Relaxed structures: PNO

Biaxial strain was applied to PNO in the (001) plane. Positive strain is tensile. Indices refer to the conventional cell of the ordered crystal (Cc). On the tetragonal axes of the simpler crystal in which N and O aren't told apart, (001) is of the type {001}. The atoms and the rest of the lattice relaxed, so that the only stress is the imposed one.

PNO (Cc), relaxed in vdW-DF3-opt2 (Quantum ESPRESSO):
{"group": "Cc", "cell": {"a": 6.515, "b": 6.534, "c": 4.613, "beta": 130.43}, "sites": [["N", "4a", 0.3121, 0.175, 0.2474], ["O", "4a", 0.4238, 0.4343, 0.7535], ["P", "4a", 0.0003, 0.1404, 0.9999]]}

PNO (Cc), relaxed in LDA (SIESTA):
{"group": "Cc", "cell": {"a": 6.355, "b": 6.376, "c": 4.559, "beta": 129.87}, "sites": [["N", "4a", 0.3193, 0.1668, 0.2481], ["O", "4a", 0.4162, 0.4285, 0.7526], ["P", "4a", 0.0007, 0.1406, 0.0001]]}

PNO (Cc), +1% biaxial strain in the (001) plane, relaxed in HSE06 (VASP):
{"group": "Cc", "cell": {"a": 6.686, "b": 6.693, "c": 4.641, "beta": 131.49}, "sites": [["N", "4a", 0.1997, 0.3117, 0.2513], ["O", "4a", 0.0637, 0.0536, 0.748], ["P", "4a", 0.0004, 0.1398, 0.9999]]}

PNO (Cc), +1% biaxial strain in the (001) plane, relaxed in PBEsol (Quantum ESPRESSO):
{"group": "Cc", "cell": {"a": 6.658, "b": 6.666, "c": 4.64, "beta": 131.26}, "sites": [["N", "4a", 0.3058, 0.1822, 0.2477], ["O", "4a", 0.4304, 0.4401, 0.7532], ["P", "4a", 0, 0.1399, 0.9999]]}

PNO (Cc), +1% biaxial strain in the (001) plane, relaxed in r2SCAN (VASP):
{"group": "Cc", "cell": {"a": 6.614, "b": 6.631, "c": 4.615, "beta": 131.23}, "sites": [["N", "4a", 0.3049, 0.1832, 0.2482], ["O", "4a", 0.4315, 0.4417, 0.7527], ["P", "4a", 0.4998, 0.36, 0.4999]]}

PNO (Cc), +1% biaxial strain in the (001) plane, relaxed in vdW-DF3-opt2 (Quantum ESPRESSO):
{"group": "Cc", "cell": {"a": 6.58, "b": 6.6, "c": 4.615, "beta": 130.89}, "sites": [["N", "4a", 0.3102, 0.1772, 0.2474], ["O", "4a", 0.4258, 0.4361, 0.7536], ["P", "4a", 0.0002, 0.1403, 0.9998]]}

PNO (Cc), +1% biaxial strain in the (001) plane, relaxed in LDA (SIESTA):
{"group": "Cc", "cell": {"a": 6.418, "b": 6.44, "c": 4.557, "beta": 130.33}, "sites": [["N", "4a", 0.1826, 0.3311, 0.2521], ["O", "4a", 0.0818, 0.0698, 0.7472], ["P", "4a", 0.4994, 0.3595, 0.5]]}

PNO (Cc), +2% biaxial strain in the (001) plane, relaxed in HSE06 (VASP):
{"group": "Cc", "cell": {"a": 6.752, "b": 6.759, "c": 4.648, "beta": 131.93}, "sites": [["N", "4a", 0.2021, 0.309, 0.2513], ["O", "4a", 0.0612, 0.0515, 0.748], ["P", "4a", 0.0006, 0.1397, 0.9999]]}

PNO (Cc), +2% biaxial strain in the (001) plane, relaxed in PBEsol (Quantum ESPRESSO):
{"group": "Cc", "cell": {"a": 6.724, "b": 6.732, "c": 4.646, "beta": 131.71}, "sites": [["N", "4a", 0.3037, 0.1846, 0.2478], ["O", "4a", 0.4326, 0.4421, 0.7531], ["P", "4a", 0.4999, 0.3602, 0.4999]]}

PNO (Cc), +2% biaxial strain in the (001) plane, relaxed in r2SCAN (VASP):
{"group": "Cc", "cell": {"a": 6.679, "b": 6.697, "c": 4.619, "beta": 131.68}, "sites": [["N", "4a", 0.1973, 0.3143, 0.2518], ["O", "4a", 0.0662, 0.0563, 0.7473], ["P", "4a", 0.0003, 0.1399, 0.0001]]}

PNO (Cc), +2% biaxial strain in the (001) plane, relaxed in vdW-DF3-opt2 (Quantum ESPRESSO):
{"group": "Cc", "cell": {"a": 6.645, "b": 6.665, "c": 4.617, "beta": 131.35}, "sites": [["N", "4a", 0.1918, 0.3206, 0.2527], ["O", "4a", 0.0721, 0.0621, 0.7463], ["P", "4a", 0.4999, 0.3598, 0.5002]]}

PNO (Cc), +2% biaxial strain in the (001) plane, relaxed in LDA (SIESTA):
{"group": "Cc", "cell": {"a": 6.482, "b": 6.504, "c": 4.556, "beta": 130.79}, "sites": [["N", "4a", 0.1844, 0.329, 0.2522], ["O", "4a", 0.0798, 0.0682, 0.747], ["P", "4a", 0.4995, 0.3595, 0.5]]}

PNO (Cc), +3% biaxial strain in the (001) plane, relaxed in HSE06 (VASP):
{"group": "Cc", "cell": {"a": 6.818, "b": 6.826, "c": 4.656, "beta": 132.37}, "sites": [["N", "4a", 0.2044, 0.3063, 0.2512], ["O", "4a", 0.0587, 0.0492, 0.7481], ["P", "4a", 0.0007, 0.1396, 0.9999]]}

PNO (Cc), +3% biaxial strain in the (001) plane, relaxed in vdW-DF3-opt2 (Quantum ESPRESSO):
{"group": "Cc", "cell": {"a": 6.71, "b": 6.73, "c": 4.62, "beta": 131.82}, "sites": [["N", "4a", 0.1938, 0.3184, 0.2527], ["O", "4a", 0.07, 0.0603, 0.7463], ["P", "4a", 0, 0.1401, 0.0002]]}

PNO (Cc), +3% biaxial strain in the (001) plane, relaxed in LDA (SIESTA):
{"group": "Cc", "cell": {"a": 6.545, "b": 6.568, "c": 4.556, "beta": 131.24}, "sites": [["N", "4a", 0.1863, 0.3269, 0.2524], ["O", "4a", 0.0778, 0.0666, 0.7467], ["P", "4a", 0.4996, 0.3596, 0.5]]}

PNO (Cc), +3% biaxial strain in the (001) plane, other dimensions held, relaxed in HSE06 (VASP):
{"group": "Cc", "cell": {"a": 6.818, "b": 6.826, "c": 4.696, "beta": 131.89}, "sites": [["N", "4a", 0.2067, 0.3036, 0.2515], ["O", "4a", 0.0563, 0.0475, 0.7477], ["P", "4a", 0.0008, 0.1396, 0]]}

PNO (Cc), +3% biaxial strain in the (001) plane, other dimensions held, relaxed in vdW-DF3-opt2 (Quantum ESPRESSO):
{"group": "Cc", "cell": {"a": 6.71, "b": 6.73, "c": 4.672, "beta": 131.27}, "sites": [["N", "4a", 0.1959, 0.3158, 0.2525], ["O", "4a", 0.0678, 0.0584, 0.7464], ["P", "4a", 0.0001, 0.1401, 0.0003]]}

PNO (Cc), +3% biaxial strain in the (001) plane, other dimensions held, relaxed in LDA (SIESTA):
{"group": "Cc", "cell": {"a": 6.546, "b": 6.568, "c": 4.616, "beta": 130.71}, "sites": [["N", "4a", 0.3119, 0.1754, 0.2484], ["O", "4a", 0.424, 0.4355, 0.7524], ["P", "4a", 0.0003, 0.1404, 0]]}
